Relaxed structures: Zr3Ta5C8

One point defect at a time was put into Zr3Ta5C8: C vacancy (site 3 of 4); Zr vacancy (site 2 of 2); Ta vacancy (site 3 of 3). The perfect cell has 48 atoms. Its lattice was held, and the atoms relaxed.

A neutral C vacancy (site 3 of 4) in Zr3Ta5C8 (C2/m), 48-atom cell, relaxed in r2SCAN:
47
Lattice="4.8174 -2.7813 0 4.8174 2.7813 0 1.6058 0.9271 21.0559" pbc="T T T"
Zr 3.211 -0.008 0.004
Zr 6.431 0.004 0.004
Zr 9.628 0.004 0.004
C 6.423 -1.854 1.402
C 4.818 0.926 1.402
C 8.029 0.927 1.397
Ta 4.815 -0.929 2.665
Ta 8.03 -0.923 2.669
Ta 6.428 1.853 2.669
C 3.212 -0.001 3.934
C 6.424 0 3.934
C 9.634 0.001 3.934
Ta 6.42 -1.854 5.194
Ta 4.816 0.924 5.194
Ta 8.03 0.928 5.2
C 4.817 -0.928 6.464
C 8.029 -0.926 6.462
C 6.424 1.854 6.462
Zr 3.214 -0.001 7.871
Zr 6.42 -0.002 7.87
Zr 9.635 0.003 7.871
C 6.42 -1.852 9.269
C 4.818 0.924 9.269
C 8.031 0.928 9.27
Ta 8.029 -0.926 10.52
Ta 6.424 1.854 10.52
Ta 4.818 -0.927 10.568
C 3.207 0.003 11.801
C 6.427 0.002 11.8
C 4.817 2.776 11.801
Zr 1.669 0.89 13.152
Zr 7.965 0.89 13.152
Zr 4.817 1 13.152
C 3.212 1.854 14.592
C 6.423 1.854 14.592
Ta 3.088 0.072 15.896
Ta 6.548 0.072 15.896
Ta 4.818 2.638 15.896
C 6.416 -1.85 17.1
C 4.817 0.919 17.1
C 8.036 0.931 17.101
Ta 4.817 -0.927 18.313
Ta 3.211 1.855 18.426
Ta 6.423 1.854 18.426
C 3.212 0 19.648
C 6.424 0 19.646
C 4.817 2.781 19.648

A neutral C vacancy (site 3 of 4) in Zr3Ta5C8 (C2/m), 48-atom cell, relaxed in PBEsol:
47
Lattice="4.7867 -2.7636 0 4.7867 2.7636 0 1.5956 0.9212 20.9245" pbc="T T T"
Zr 4.781 -2.76 0.002
Zr 3.191 -0.007 0.002
Zr 6.389 0.004 0.003
C 6.382 -1.842 1.39
C 4.787 0.92 1.39
C 7.978 0.921 1.385
Ta 4.784 -0.923 2.646
Ta 7.979 -0.917 2.649
Ta 6.386 1.841 2.649
C 3.192 -0.001 3.91
C 6.382 0 3.91
C 9.573 0.001 3.91
Ta 6.379 -1.842 5.167
Ta 4.786 0.919 5.167
Ta 7.979 0.922 5.172
C 4.786 -0.922 6.429
C 7.978 -0.92 6.427
C 6.383 1.842 6.427
Zr 3.194 -0.001 7.825
Zr 6.379 -0.002 7.824
Zr 9.574 0.003 7.825
C 6.379 -1.84 9.21
C 4.787 0.918 9.21
C 7.98 0.923 9.211
Ta 4.787 -0.921 10.501
Ta 7.977 -0.921 10.455
Ta 6.383 1.842 10.455
C 3.187 0.003 11.732
C 6.386 0.002 11.731
C 4.787 2.759 11.732
Zr 1.657 0.885 13.069
Zr 7.915 0.885 13.07
Zr 4.786 0.992 13.069
C 3.191 1.842 14.494
C 6.382 1.843 14.494
Ta 3.076 0.067 15.791
Ta 6.498 0.067 15.791
Ta 4.787 2.63 15.791
C 6.376 -1.839 16.993
C 4.787 0.914 16.993
C 7.985 0.925 16.993
Ta 4.786 -0.921 18.209
Ta 7.978 -0.92 18.307
Ta 6.383 1.842 18.307
C 3.194 -0.002 19.528
C 6.38 -0.001 19.527
C 9.573 0.003 19.528

A neutral Zr vacancy (site 2 of 2) in Zr3Ta5C8 (C2/m), 48-atom cell, relaxed in r2SCAN:
47
Lattice="4.8174 -2.7813 0 4.8174 2.7813 0 1.6058 0.9271 21.0559" pbc="T T T"
Zr 3.212 0 0.011
C 1.606 0.926 1.41
C 4.817 0.927 1.408
C 8.029 0.928 1.41
Ta 4.821 -0.93 2.664
Ta 8.028 -0.923 2.664
Ta 6.415 1.85 2.663
C 3.212 0 3.934
C 6.423 0.001 3.933
C 4.818 2.781 3.933
Ta 6.422 -1.852 5.202
Ta 4.822 0.93 5.206
Ta 8.031 0.925 5.202
C 4.818 -0.923 6.463
C 3.215 1.853 6.463
C 6.42 1.852 6.464
Zr 3.207 -0.003 7.876
Zr 6.43 -0.003 7.88
Zr 9.636 0.007 7.88
C 1.606 0.927 9.257
C 4.818 0.927 9.272
C 8.029 0.927 9.257
Ta 4.815 -0.89 10.579
Ta 3.243 1.834 10.579
Ta 6.388 1.834 10.58
C 3.166 -0.026 11.732
C 6.47 -0.027 11.732
C 9.635 0.054 11.732
Zr 1.604 0.927 13.193
Zr 8.028 0.926 13.193
C 4.817 -0.977 14.644
C 7.985 -0.902 14.644
C 6.466 1.879 14.643
Ta 3.259 0.027 15.797
Ta 6.376 0.026 15.798
Ta 4.817 2.727 15.798
C 1.606 0.927 17.128
C 4.818 0.927 17.118
C 8.029 0.927 17.128
Ta 4.818 -0.918 18.395
Ta 3.22 1.85 18.395
Ta 6.417 1.851 18.393
C 3.216 0.003 19.644
C 6.42 0.002 19.645
C 4.817 2.777 19.645
Zr 1.606 0.927 21.05
Zr 8.03 0.928 21.05

A neutral Zr vacancy (site 2 of 2) in Zr3Ta5C8 (C2/m), 48-atom cell, relaxed in PBEsol:
47
Lattice="4.7867 -2.7636 0 4.7867 2.7636 0 1.5956 0.9212 20.9245" pbc="T T T"
Zr 3.191 0 0.006
C 1.596 0.921 1.396
C 4.786 0.921 1.394
C 7.977 0.922 1.396
Ta 4.788 -0.923 2.644
Ta 7.977 -0.919 2.644
Ta 6.378 1.84 2.643
C 3.191 0 3.91
C 6.382 0.001 3.91
C 4.787 2.763 3.91
Ta 6.381 -1.841 5.175
Ta 4.79 0.923 5.177
Ta 7.978 0.92 5.175
C 4.787 -0.918 6.431
C 3.194 1.841 6.431
C 6.379 1.841 6.431
Zr 3.186 -0.003 7.831
Zr 6.387 -0.002 7.833
Zr 9.574 0.006 7.833
C 1.596 0.921 9.205
C 4.787 0.921 9.216
C 7.978 0.921 9.205
Ta 4.786 -0.886 10.51
Ta 3.221 1.824 10.51
Ta 6.351 1.824 10.509
C 3.155 -0.021 11.674
C 6.419 -0.021 11.674
C 9.574 0.043 11.674
Zr 1.595 0.921 13.108
Zr 7.977 0.921 13.108
C 4.786 -0.961 14.538
C 7.943 -0.902 14.538
C 6.416 1.862 14.537
Ta 3.234 0.025 15.7
Ta 6.339 0.024 15.7
Ta 4.786 2.714 15.7
C 1.596 0.921 17.014
C 4.787 0.921 17.008
C 7.978 0.921 17.014
Ta 4.787 -0.914 18.279
Ta 3.198 1.839 18.279
Ta 6.377 1.839 18.278
C 3.195 0.002 19.522
C 6.379 0.002 19.523
C 4.787 2.76 19.523
Zr 1.596 0.922 20.919
Zr 7.978 0.921 20.919

A neutral Ta vacancy (site 3 of 3) in Zr3Ta5C8 (C2/m), 48-atom cell, relaxed in r2SCAN:
{"group": "C2/m", "cell": {"a": 5.563, "b": 9.635, "c": 21.137, "beta": 95.03}, "sites": [["C", "4i", 0.0634, 0, 0.1873], ["C", "4i", 0.0644, 0.5, 0.6931], ["C", "4i", 0.1682, 0, 0.5617], ["C", "4i", 0.1889, 0.5, 0.0671], ["C", "8j", 0.062, 0.3337, 0.1873], ["C", "8j", 0.0643, 0.1667, 0.6932], ["C", "8j", 0.1891, 0.1666, 0.067], ["C", "8j", 0.1967, 0.3238, 0.5617], ["Ta", "4h", 0, 0.1667, 0.5], ["Ta", "4i", 0.1249, 0.5, 0.8737], ["Ta", "4i", 0.2492, 0, 0.7521], ["Ta", "8j", 0.1246, 0.1667, 0.8734], ["Ta", "8j", 0.2491, 0.1672, 0.248], ["Zr", "2a", 0, 0, 0], ["Zr", "4g", 0, 0.3333, 0], ["Zr", "4i", 0.1324, 0, 0.3772], ["Zr", "8j", 0.1224, 0.3367, 0.3772]]}

A neutral Ta vacancy (site 3 of 3) in Zr3Ta5C8 (C2/m), 48-atom cell, relaxed in PBEsol:
{"group": "C2/m", "cell": {"a": 5.527, "b": 9.573, "c": 21.005, "beta": 95.03}, "sites": [["C", "4i", 0.0635, 0, 0.1875], ["C", "4i", 0.0641, 0.5, 0.6924], ["C", "4i", 0.1714, 0, 0.5613], ["C", "4i", 0.1889, 0.5, 0.067], ["C", "8j", 0.0621, 0.3336, 0.1875], ["C", "8j", 0.0641, 0.1667, 0.6925], ["C", "8j", 0.1891, 0.1666, 0.0669], ["C", "8j", 0.1949, 0.3255, 0.5613], ["Ta", "4h", 0, 0.1666, 0.5], ["Ta", "4i", 0.1248, 0.5, 0.8737], ["Ta", "4i", 0.2492, 0, 0.7518], ["Ta", "8j", 0.1246, 0.1666, 0.8734], ["Ta", "8j", 0.2492, 0.1672, 0.2482], ["Zr", "2a", 0, 0, 0], ["Zr", "4g", 0, 0.3333, 0], ["Zr", "4i", 0.1317, 0, 0.3769], ["Zr", "8j", 0.1226, 0.3364, 0.3769]]}
